Relaxed structures from a DFT study of Sc on Zn's site in ZnO (P63mc)

They can include metastable forms, forms that only their symmetry keeps from distorting, and reference structures, such as a clean host or a free molecule. Many lattices were held, and may come from another functional.

A supercell with the defect (36 O, 1 Sc and 35 Zn atoms, charge +1), relaxed in r2SCAN:
72
Lattice="9.7223 0 0 4.8612 8.4198 0 0 0 10.4402" pbc="T T T"
Zn 3.288 1.88 0.009
Zn 6.441 1.88 0.008
Zn 8.078 4.715 0.008
Zn 11.373 4.715 0.008
Zn 6.502 7.446 0.009
Zn 12.95 7.446 0.009
Zn 9.726 7.487 0.004
O 3.229 1.867 1.98
O 6.487 1.867 1.979
O 9.719 1.869 1.97
O 4.858 4.676 1.969
O 8.105 4.669 1.979
O 11.333 4.669 1.979
O 6.476 7.491 1.979
O 9.719 7.483 1.977
O 12.963 7.491 1.979
Zn 4.857 0.931 2.612
Zn 3.242 3.743 2.611
Zn 6.472 3.743 2.611
Zn 4.857 6.54 2.611
Zn 8.1 6.547 2.612
Zn 11.337 6.547 2.612
Zn 1.64 0.919 2.659
Zn 8.074 0.919 2.659
Zn 9.718 3.767 2.659
O 1.615 0.942 4.621
O 4.864 0.938 4.585
O 8.113 0.942 4.621
O 3.245 3.745 4.585
O 6.482 3.745 4.585
O 9.725 3.734 4.621
O 4.864 6.548 4.586
O 8.105 6.551 4.585
O 11.345 6.55 4.585
Zn 3.255 1.881 5.216
Zn 6.475 1.882 5.216
Zn 4.865 4.68 5.22
Zn 8.094 4.685 5.216
Zn 11.358 4.685 5.216
Zn 6.484 7.474 5.216
Zn 9.726 7.487 5.211
Zn 12.968 7.474 5.216
Zn 9.726 1.873 5.271
O 3.246 1.876 7.198
O 6.47 1.876 7.198
O 4.858 4.676 7.201
O 8.089 4.68 7.198
O 11.349 4.68 7.199
O 6.477 7.472 7.198
O 9.72 7.483 7.191
O 12.962 7.472 7.198
O 9.72 1.869 7.279
Zn 1.653 0.911 7.777
Zn 4.858 0.927 7.815
Zn 8.062 0.912 7.776
Zn 3.242 3.743 7.826
Zn 6.472 3.743 7.826
Zn 9.718 3.781 7.777
Zn 4.858 6.54 7.826
Zn 8.104 6.549 7.815
Zn 11.334 6.549 7.815
O 1.647 0.923 9.803
O 4.864 0.929 9.798
O 8.079 0.923 9.802
O 3.236 3.74 9.812
O 6.491 3.74 9.812
O 9.725 3.772 9.802
O 4.864 6.559 9.812
O 8.112 6.555 9.798
O 11.337 6.555 9.798
Sc 9.725 1.873 10.405
Zn 4.864 4.68 10.433

A supercell with the defect (96 O, 1 Sc and 95 Zn atoms, charge +1), relaxed in r2SCAN:
192
Lattice="12.9631 0 0 6.4815 11.2264 0 0 0 15.6603" pbc="T T T"
Zn 3.298 1.877 0.004
Zn 6.482 1.873 -0.001
Zn 9.666 1.877 0.004
Zn 11.31 4.725 0.004
Zn 14.617 4.724 0.004
Zn 9.721 7.483 -0.001
Zn 12.964 7.495 0.001
Zn 16.206 7.483 -0.001
Zn 8.126 10.239 0.004
Zn 17.801 10.239 0.003
Zn 11.352 10.286 0
Zn 14.576 10.286 0
O 3.232 1.871 1.975
O 6.481 1.87 1.977
O 9.73 1.871 1.975
O 12.962 1.871 1.954
O 4.858 4.675 1.974
O 8.104 4.676 1.974
O 11.346 4.671 1.975
O 14.579 4.671 1.975
O 6.481 7.487 1.974
O 9.722 7.484 1.977
O 12.962 7.48 1.979
O 16.203 7.484 1.977
O 8.097 10.297 1.975
O 11.339 10.292 1.978
O 14.586 10.292 1.978
O 17.828 10.297 1.975
Zn 1.645 0.92 2.646
Zn 4.864 0.934 2.616
Zn 8.098 0.934 2.616
Zn 11.316 0.92 2.647
Zn 3.245 3.744 2.62
Zn 6.481 3.743 2.609
Zn 9.717 3.744 2.62
Zn 12.962 3.771 2.646
Zn 4.862 6.547 2.609
Zn 8.099 6.547 2.609
Zn 11.34 6.552 2.616
Zn 14.584 6.551 2.616
Zn 6.481 9.349 2.62
Zn 9.724 9.352 2.616
Zn 12.962 9.355 2.609
Zn 16.201 9.352 2.616
O 1.615 0.939 4.602
O 4.857 0.938 4.591
O 8.107 0.938 4.591
O 11.349 0.939 4.602
O 3.237 3.74 4.594
O 6.482 3.743 4.586
O 9.727 3.74 4.594
O 12.964 3.736 4.602
O 4.862 6.549 4.586
O 8.102 6.549 4.586
O 11.343 6.544 4.591
O 14.584 6.544 4.591
O 6.482 9.36 4.594
O 9.718 9.359 4.591
O 12.964 9.356 4.586
O 16.209 9.358 4.591
Zn 3.244 1.873 5.237
Zn 6.482 1.873 5.219
Zn 9.721 1.873 5.237
Zn 4.863 4.679 5.219
Zn 8.102 4.679 5.218
Zn 11.341 4.68 5.237
Zn 14.587 4.68 5.237
Zn 6.482 7.483 5.219
Zn 9.722 7.484 5.219
Zn 12.964 7.486 5.219
Zn 16.206 7.484 5.219
Zn 8.102 10.289 5.237
Zn 11.344 10.291 5.219
Zn 14.584 10.291 5.219
Zn 17.826 10.289 5.237
Zn 12.964 1.872 5.254
O 3.235 1.868 7.214
O 6.481 1.871 7.198
O 9.727 1.868 7.214
O 12.963 1.871 7.227
O 4.86 4.677 7.197
O 8.102 4.677 7.197
O 11.347 4.674 7.214
O 14.578 4.674 7.214
O 6.481 7.484 7.198
O 9.721 7.484 7.198
O 12.962 7.484 7.198
O 16.204 7.484 7.198
O 8.101 10.296 7.214
O 11.342 10.291 7.197
O 14.583 10.291 7.197
O 17.825 10.296 7.214
Zn 4.863 0.933 7.826
Zn 8.098 0.933 7.826
Zn 3.243 3.743 7.83
Zn 6.481 3.742 7.825
Zn 9.718 3.744 7.83
Zn 4.861 6.548 7.825
Zn 8.1 6.548 7.825
Zn 11.342 6.552 7.826
Zn 14.583 6.552 7.826
Zn 6.481 9.351 7.831
Zn 9.724 9.353 7.827
Zn 12.962 9.355 7.823
Zn 16.2 9.353 7.826
Zn 1.619 0.935 7.857
Zn 11.343 0.935 7.857
Zn 12.962 3.741 7.856
O 1.615 0.939 9.846
O 4.863 0.935 9.808
O 8.101 0.935 9.808
O 11.349 0.939 9.846
O 3.245 3.745 9.813
O 6.482 3.744 9.807
O 9.719 3.745 9.813
O 12.964 3.736 9.845
O 4.862 6.549 9.806
O 8.102 6.549 9.807
O 11.344 6.551 9.808
O 14.584 6.552 9.808
O 6.482 9.352 9.813
O 9.725 9.355 9.808
O 12.964 9.356 9.804
O 16.203 9.355 9.808
Zn 3.253 1.876 10.429
Zn 6.482 1.874 10.429
Zn 9.711 1.876 10.429
Zn 4.867 4.681 10.434
Zn 8.098 4.681 10.435
Zn 11.334 4.686 10.43
Zn 14.594 4.686 10.429
Zn 6.482 7.479 10.435
Zn 9.721 7.484 10.429
Zn 12.964 7.488 10.43
Zn 16.207 7.484 10.429
Zn 8.105 10.279 10.43
Zn 11.346 10.29 10.43
Zn 14.582 10.29 10.43
Zn 17.823 10.279 10.43
Zn 12.964 1.872 10.481
O 3.253 1.877 12.42
O 6.481 1.876 12.412
O 9.708 1.877 12.42
O 4.863 4.679 12.419
O 8.098 4.679 12.419
O 11.33 4.686 12.42
O 14.595 4.686 12.42
O 6.481 7.48 12.419
O 9.717 7.482 12.413
O 12.962 7.485 12.413
O 16.207 7.481 12.412
O 8.103 10.276 12.421
O 11.343 10.29 12.413
O 14.582 10.29 12.413
O 17.822 10.276 12.42
O 12.962 1.871 12.506
Zn 1.661 0.911 12.992
Zn 4.874 0.93 13.036
Zn 8.087 0.93 13.036
Zn 11.3 0.911 12.992
Zn 3.25 3.747 13.042
Zn 6.481 3.742 13.043
Zn 9.711 3.747 13.042
Zn 12.962 3.79 12.992
Zn 4.861 6.548 13.043
Zn 8.1 6.548 13.043
Zn 11.339 6.563 13.036
Zn 14.585 6.562 13.036
Zn 6.481 9.343 13.042
Zn 9.733 9.346 13.036
Zn 16.192 9.346 13.036
Zn 12.962 9.355 13.04
O 1.65 0.92 15.022
O 4.872 0.927 15.02
O 8.091 0.927 15.02
O 11.313 0.918 15.021
O 3.234 3.738 15.029
O 6.482 3.74 15.027
O 9.731 3.738 15.03
O 12.964 3.776 15.021
O 4.86 6.55 15.027
O 8.104 6.55 15.027
O 11.345 6.563 15.02
O 14.582 6.563 15.02
O 6.482 9.365 15.03
O 9.736 9.35 15.02
O 12.963 9.356 15.022
O 16.191 9.35 15.02
Sc 12.962 1.871 15.609
Zn 4.867 4.681 15.656
Zn 8.098 4.681 15.656
Zn 6.482 7.479 15.656

A supercell with the defect (36 O, 1 Sc and 35 Zn atoms, charge +1), relaxed in HSE06 with r2SCAN's correction to the forces for the k-mesh:
72
Lattice="9.7644 0 0 4.8822 8.4562 0 0 0 10.4873" pbc="T T T"
Zn 3.301 1.888 0.007
Zn 6.469 1.888 0.007
Zn 8.112 4.734 0.007
Zn 11.422 4.734 0.007
Zn 6.528 7.478 0.007
Zn 9.767 7.519 0.003
Zn 13.006 7.478 0.007
O 3.244 1.876 1.988
O 6.515 1.876 1.988
O 9.762 1.877 1.971
O 4.88 4.697 1.979
O 8.14 4.69 1.988
O 11.383 4.69 1.988
O 6.505 7.523 1.988
O 9.762 7.515 1.986
O 13.019 7.523 1.988
Zn 4.879 0.935 2.624
Zn 3.257 3.759 2.624
Zn 6.501 3.759 2.623
Zn 4.879 6.569 2.624
Zn 8.136 6.576 2.624
Zn 11.386 6.576 2.624
Zn 1.649 0.923 2.667
Zn 8.108 0.922 2.667
Zn 9.761 3.785 2.667
O 1.621 0.945 4.637
O 4.883 0.941 4.608
O 8.145 0.945 4.637
O 3.258 3.76 4.608
O 6.51 3.76 4.608
O 9.766 3.751 4.637
O 4.884 6.577 4.608
O 8.138 6.578 4.607
O 11.394 6.578 4.608
Zn 3.266 1.888 5.24
Zn 6.502 1.888 5.239
Zn 4.885 4.7 5.242
Zn 8.128 4.704 5.239
Zn 11.404 4.704 5.24
Zn 6.511 7.507 5.24
Zn 9.767 7.519 5.234
Zn 13.023 7.507 5.24
Zn 9.766 1.881 5.285
O 3.259 1.883 7.233
O 6.502 1.883 7.233
O 4.881 4.697 7.234
O 8.129 4.699 7.232
O 11.397 4.7 7.233
O 6.507 7.508 7.233
O 9.763 7.516 7.225
O 13.019 7.509 7.233
O 9.763 1.878 7.303
Zn 1.658 0.919 7.816
Zn 4.88 0.932 7.849
Zn 8.102 0.919 7.816
Zn 9.762 3.794 7.816
Zn 8.14 6.578 7.849
Zn 11.385 6.578 7.849
Zn 3.258 3.76 7.859
Zn 6.502 3.759 7.859
Zn 4.88 6.57 7.859
O 4.884 0.933 9.844
O 8.146 6.582 9.844
O 11.387 6.582 9.844
O 1.641 0.934 9.855
O 8.127 0.934 9.854
O 3.25 3.756 9.856
O 6.519 3.756 9.856
O 9.766 3.773 9.855
O 4.884 6.587 9.856
Sc 9.767 1.881 10.459
Zn 4.885 4.7 10.48

A supercell with the defect (36 O, 1 Sc and 35 Zn atoms, charge +1), relaxed in PBEsol with r2SCAN's correction to the forces for the k-mesh:
72
Lattice="9.708 0 0 4.854 8.4074 0 0 0 10.449" pbc="T T T"
Zn 3.282 1.879 0.01
Zn 6.433 1.879 0.009
Zn 8.067 4.708 0.01
Zn 11.357 4.706 0.01
Zn 6.492 7.436 0.009
Zn 12.932 7.435 0.009
Zn 9.712 7.477 0.006
O 3.224 1.864 1.979
O 6.477 1.864 1.979
O 9.704 1.866 1.972
O 4.851 4.669 1.969
O 8.092 4.662 1.979
O 11.317 4.662 1.979
O 6.466 7.479 1.979
O 9.705 7.471 1.977
O 12.943 7.479 1.979
Zn 4.849 0.929 2.616
Zn 3.237 3.737 2.616
Zn 6.462 3.737 2.616
Zn 4.85 6.53 2.616
Zn 8.087 6.537 2.616
Zn 11.32 6.537 2.616
Zn 1.636 0.918 2.66
Zn 8.061 0.917 2.66
Zn 9.703 3.76 2.66
O 1.613 0.941 4.619
O 4.856 0.937 4.588
O 8.1 0.941 4.619
O 3.24 3.74 4.589
O 6.474 3.74 4.588
O 9.711 3.73 4.619
O 4.857 6.54 4.588
O 8.092 6.541 4.588
O 11.329 6.541 4.588
Zn 3.248 1.878 5.222
Zn 6.467 1.878 5.223
Zn 4.858 4.674 5.224
Zn 8.084 4.678 5.223
Zn 11.34 4.678 5.223
Zn 6.475 7.465 5.223
Zn 9.712 7.476 5.216
Zn 12.949 7.465 5.222
Zn 9.711 1.871 5.272
O 3.239 1.872 7.203
O 6.462 1.871 7.204
O 4.851 4.669 7.204
O 8.079 4.671 7.204
O 11.331 4.671 7.204
O 6.468 7.463 7.204
O 9.705 7.471 7.195
O 12.943 7.462 7.203
O 9.705 1.866 7.274
Zn 1.647 0.912 7.793
Zn 4.85 0.925 7.822
Zn 8.053 0.912 7.792
Zn 3.238 3.737 7.833
Zn 6.463 3.737 7.833
Zn 9.705 3.771 7.793
Zn 4.85 6.53 7.833
Zn 8.092 6.539 7.822
Zn 11.317 6.539 7.822
O 1.639 0.926 9.814
O 4.857 0.928 9.804
O 8.073 0.925 9.813
O 3.233 3.735 9.816
O 6.482 3.736 9.816
O 9.711 3.76 9.814
O 4.857 6.549 9.816
O 8.101 6.546 9.804
O 11.321 6.545 9.804
Sc 9.71 1.87 10.425
Zn 4.858 4.674 10.445
